Relaxed structures: CaZnIn

In CaZnIn, one Zn atom in 9 was replaced by Ni, Ga or Ag. All runs used one cell of 27 atoms, in which the atoms and the lattice relaxed.

CaZnIn (P31m), relaxed in r2SCAN:
{"group": "P31m", "cell": {"a": 7.407, "c": 4.537}, "sites": [["Ca", "3c", 0, 0.5709, 0.0002], ["In", "1a", 0, 0, 0.9999], ["In", "2b", "1/3", "2/3", 0.5003], ["Zn", "3c", 0, 0.2347, 0.4996]]}

CaZnIn (P31m), relaxed in PBEsol:
{"group": "P31m", "cell": {"a": 7.319, "c": 4.507}, "sites": [["Ca", "3c", 0, 0.5704, 0.0002], ["In", "1a", 0, 0, 0.9999], ["In", "2b", "1/3", "2/3", 0.5002], ["Zn", "3c", 0, 0.2348, 0.4997]]}

CaZnIn (P31m), relaxed in r2SCAN+rVV10:
{"group": "P31m", "cell": {"a": 7.363, "c": 4.515}, "sites": [["Ca", "3c", 0, 0.4292, 0.9998], ["In", "1a", 0, 0, 0.0001], ["In", "2b", "1/3", "2/3", 0.4997], ["Zn", "3c", 0, 0.7656, 0.5004]]}

Ni substituting for Zn in CaZnIn (P31m), 1 in 9, relaxed in r2SCAN:
27
Lattice="7.3914 0.1318 4.5888 -3.5877 6.2141 4.5978 -3.8099 -6.3352 4.5888" pbc="T T T"
Zn -0.992 -1.297 2.305
Zn 1.619 0.21 2.305
Ni -0.746 1.293 2.284
Ca -2.11 -3.622 4.622
Ca 1.515 -2.625 4.577
Ca 4.192 0.017 4.622
In -0.103 0.178 4.606
Ca -2.072 3.589 4.671
Ca -3.265 -0.164 4.763
Ca 1.774 2.746 4.763
In -3.757 2.17 6.83
In -0.001 4.339 6.83
In -0.036 -4.246 6.879
In 3.695 -2.091 6.879
Zn -0.883 -1.496 6.871
Zn 1.737 0.017 6.871
Zn -0.869 1.505 6.946
In -3.83 -2.489 6.968
In 4.071 2.072 6.968
Ca -3.137 -0.06 8.988
Ca 1.62 2.687 8.988
Ca 1.602 -2.775 9.127
In 3.496 -6.056 9.175
In 0.024 -0.041 9.156
Zn -0.841 1.456 11.365
Zn -0.886 -1.436 11.507
Zn 1.687 0.049 11.507

Ni substituting for Zn in CaZnIn (P31m), 1 in 9, relaxed in PBEsol:
27
Lattice="7.3069 0.1401 4.5576 -3.5426 6.1359 4.5733 -3.7748 -6.2579 4.5576" pbc="T T T"
Zn -0.989 -1.274 2.29
Zn 1.598 0.22 2.29
Ni -0.74 1.281 2.263
Ca 1.481 -2.565 4.545
Ca -2.086 -3.58 4.578
Ca 4.143 0.017 4.578
In -0.118 0.204 4.579
Ca -2.045 3.542 4.617
Ca -3.242 -0.174 4.744
Ca 1.772 2.721 4.744
In -0.04 -4.178 6.832
In 3.638 -2.055 6.832
Zn -0.895 -1.464 6.821
Zn 1.716 0.043 6.821
In -3.705 2.149 6.782
In -0.009 4.284 6.782
In -3.757 -2.458 6.932
Zn -0.864 1.496 6.92
In 4.007 2.024 6.932
Ca -3.096 -0.05 8.939
Ca 1.591 2.657 8.939
In 3.448 -5.971 9.102
Ca 1.595 -2.763 9.092
In 0.035 -0.06 9.102
Zn -0.831 1.44 11.279
Zn -0.886 -1.428 11.442
Zn 1.68 0.053 11.442

Ni substituting for Zn in CaZnIn (P31m), 1 in 9, relaxed in r2SCAN+rVV10:
27
Lattice="7.3435 0.1261 4.5684 -3.5687 6.1813 4.5774 -3.7809 -6.2967 4.5684" pbc="T T T"
Zn -0.976 -1.294 2.296
Zn 1.609 0.198 2.296
Ni -0.746 1.292 2.274
Ca -2.096 -3.598 4.606
Ca 1.506 -2.609 4.555
Ca 4.164 0.016 4.606
In -0.101 0.175 4.586
Ca -3.244 -0.158 4.734
Ca 1.759 2.731 4.734
Ca -2.06 3.569 4.652
In -0.032 -4.223 6.848
In 3.673 -2.084 6.848
Zn -0.881 -1.485 6.839
Zn 1.726 0.021 6.839
In -3.738 2.156 6.801
In 0.002 4.315 6.801
In -3.805 -2.46 6.937
Zn -0.864 1.496 6.915
In 4.033 2.065 6.937
Ca -3.117 -0.054 8.951
Ca 1.605 2.672 8.951
In 3.48 -6.028 9.134
Ca 1.594 -2.762 9.088
In 0.026 -0.046 9.114
Zn -0.833 1.444 11.314
Zn -0.877 -1.431 11.455
Zn 1.678 0.044 11.455

Ga substituting for Zn in CaZnIn (P31m), 1 in 9, relaxed in r2SCAN:
27
Lattice="7.4203 0.0035 4.5277 -3.7072 6.4211 4.5278 -3.7131 -6.4244 4.5277" pbc="T T T"
Zn -0.872 -1.564 2.271
Zn 1.79 -0.027 2.271
Ga -0.893 1.547 2.261
Ca -2.125 -3.672 4.544
Ca 1.603 -2.776 4.516
Ca -3.162 0.012 4.487
In 0.018 -0.03 4.513
Ca 4.243 0.005 4.544
Ca 1.571 2.744 4.487
Ca -2.11 3.655 4.543
In -3.693 6.397 4.552
In 0.013 -4.279 6.796
In 3.7 -2.151 6.796
In -3.722 -2.087 6.779
Zn -0.884 -1.516 6.802
Zn 1.755 0.008 6.802
Zn -0.868 1.503 6.784
In -3.699 2.107 6.798
In 3.668 2.18 6.779
In 0.024 4.257 6.798
In -0.018 0.03 9.049
Ca 1.571 -2.722 9.051
Ca -3.195 -0.009 9.08
Ca 1.605 2.762 9.08
Zn -0.889 -1.489 11.303
Zn 1.734 0.026 11.303
Zn -0.872 1.51 11.328

Ga substituting for Zn in CaZnIn (P31m), 1 in 9, relaxed in PBEsol:
27
Lattice="7.3311 -0.0007 4.4982 -3.6662 6.35 4.4982 -3.665 -6.3493 4.4982" pbc="T T T"
Ga -0.882 1.527 2.246
Zn -0.856 -1.543 2.256
Zn 1.764 -0.03 2.256
Ca -2.097 -3.626 4.514
Ca 1.589 -2.752 4.489
Ca -3.127 0.018 4.456
In 0.021 -0.036 4.491
Ca 4.189 0.003 4.514
Ca 1.548 2.717 4.456
Ca -2.084 3.61 4.509
In -3.65 6.321 4.515
In -3.673 -2.054 6.732
Zn -0.859 1.488 6.735
In 3.615 2.154 6.732
In 0.012 -4.232 6.753
In 3.659 -2.127 6.753
Zn -0.868 -1.5 6.76
Zn 1.733 0.002 6.76
In -3.654 2.085 6.756
In 0.022 4.207 6.756
Ca 1.553 -2.69 8.993
Ca -3.162 -0.008 9.023
In -0.02 0.034 8.991
Ca 1.588 2.735 9.023
Zn -0.877 -1.472 11.227
Zn 1.713 0.024 11.227
Zn -0.863 1.495 11.259

Ga substituting for Zn in CaZnIn (P31m), 1 in 9, relaxed in r2SCAN+rVV10:
27
Lattice="7.3749 0.0013 4.5071 -3.6864 6.3849 4.5071 -3.6886 -6.3862 4.5071" pbc="T T T"
Zn -0.863 -1.552 2.26
Zn 1.775 -0.029 2.26
Ga -0.888 1.537 2.251
Ca -2.112 -3.648 4.522
Ca 1.596 -2.765 4.497
Ca -3.142 0.015 4.466
In 0.02 -0.035 4.494
Ca 4.215 0.005 4.522
Ca 1.558 2.729 4.466
Ca -2.099 3.635 4.522
In -3.673 6.361 4.529
In -3.698 -2.071 6.747
Zn -0.861 1.492 6.749
In 3.642 2.167 6.747
In 0.011 -4.256 6.764
In 3.68 -2.138 6.764
Zn -0.875 -1.506 6.773
Zn 1.742 0.005 6.773
In -3.675 2.095 6.77
In 0.023 4.23 6.77
Ca 1.561 -2.704 9.008
Ca -3.178 -0.01 9.04
In -0.019 0.034 9.008
Ca 1.598 2.747 9.04
Zn -0.881 -1.478 11.251
Zn 1.721 0.024 11.251
Zn -0.867 1.502 11.279

Ag substituting for Zn in CaZnIn (P31m), 1 in 9, relaxed in r2SCAN:
27
Lattice="7.3752 -0.0279 4.5721 -3.7122 6.4296 4.5727 -3.6634 -6.4011 4.5721" pbc="T T T"
Zn -0.841 -1.474 2.282
Zn 1.697 -0.009 2.282
Ag -0.856 1.483 2.287
Ca -2.089 -3.646 4.582
Ca 1.612 -2.791 4.59
Ca -3.165 0.034 4.571
In 0.024 -0.041 4.62
Ca 4.202 -0.013 4.582
Ca 1.553 2.758 4.571
Ca -2.115 3.663 4.57
In 0 -4.293 6.873
In -3.682 -2.105 6.85
In 3.718 -2.147 6.873
Zn -0.841 -1.515 6.873
Zn 1.733 -0.029 6.873
Zn -0.872 1.511 6.855
In 3.664 2.136 6.85
In -3.711 2.167 6.859
In -0.021 4.297 6.859
Ca 1.583 -2.742 9.134
Ca -3.18 0.024 9.141
In -0.003 0.005 9.141
Ca 1.569 2.766 9.141
Zn -0.856 -1.504 11.41
Zn 1.73 -0.011 11.41
Zn -0.872 1.511 11.429
In 0.015 -0.027 13.668

Ag substituting for Zn in CaZnIn (P31m), 1 in 9, relaxed in PBEsol:
27
Lattice="7.2929 -0.0185 4.5401 -3.6625 6.3437 4.5402 -3.6304 -6.3251 4.5401" pbc="T T T"
Zn -0.841 -1.452 2.268
Zn 1.678 0.002 2.268
Ag -0.841 1.457 2.271
Ca -3.132 0.026 4.541
Ca 1.543 2.725 4.541
Ca -2.083 3.608 4.534
Ca -2.067 -3.605 4.554
Ca 1.591 -2.756 4.559
In 0.021 -0.036 4.586
Ca 4.155 -0.012 4.554
In 0.002 -4.241 6.827
In -3.646 -2.091 6.801
In 3.672 -2.122 6.827
Zn -0.84 -1.496 6.826
Zn 1.715 -0.021 6.826
Zn -0.861 1.492 6.809
In -3.666 2.143 6.809
In 3.634 2.112 6.801
In -0.022 4.246 6.809
Ca 1.566 -2.712 9.072
Ca -3.146 0.018 9.07
In -0.003 0.006 9.075
Ca 1.557 2.734 9.07
Zn -0.853 -1.484 11.33
Zn 1.712 -0.003 11.33
Zn -0.859 1.487 11.347
In 0.014 -0.025 13.575

Ag substituting for Zn in CaZnIn (P31m), 1 in 9, relaxed in r2SCAN+rVV10:
27
Lattice="7.3306 -0.0271 4.5511 -3.6887 6.389 4.5509 -3.6418 -6.3621 4.5511" pbc="T T T"
Zn -0.837 -1.465 2.273
Zn 1.687 -0.007 2.273
Ag -0.849 1.47 2.275
Ca -3.149 0.033 4.549
Ca 1.546 2.743 4.549
Ca -2.099 3.636 4.547
Ca -2.077 -3.623 4.562
Ca 1.602 -2.774 4.569
In 0.022 -0.038 4.598
Ca 4.176 -0.013 4.562
In 0.002 -4.266 6.842
In -3.659 -2.093 6.817
In 3.693 -2.135 6.842
Zn -0.837 -1.503 6.841
Zn 1.72 -0.027 6.841
Zn -0.866 1.501 6.826
In 3.642 2.122 6.817
In -3.688 2.154 6.826
In -0.021 4.271 6.826
Ca 1.575 -2.729 9.093
Ca -3.161 0.023 9.098
In -0.002 0.004 9.098
Ca 1.56 2.749 9.098
Zn -0.85 -1.493 11.358
Zn 1.718 -0.011 11.358
Zn -0.865 1.498 11.375
In 0.016 -0.028 13.606
